Relaxed structures: C

Biaxial strain was applied to pure C in the (0001) plane. Positive strain is tensile. The atoms and the rest of the lattice relaxed, so that the only stress is the imposed one.

C (R-3m), -3% biaxial strain in the (0001) plane, relaxed in rev-vdW-DF2 (VASP):
{"group": "R-3m", "cell": {"a": 2.391, "c": 20.382}, "sites": [["C", "6c", 0, 0, 0.081], ["C", "6c", 0, 0, 0.2524]]}
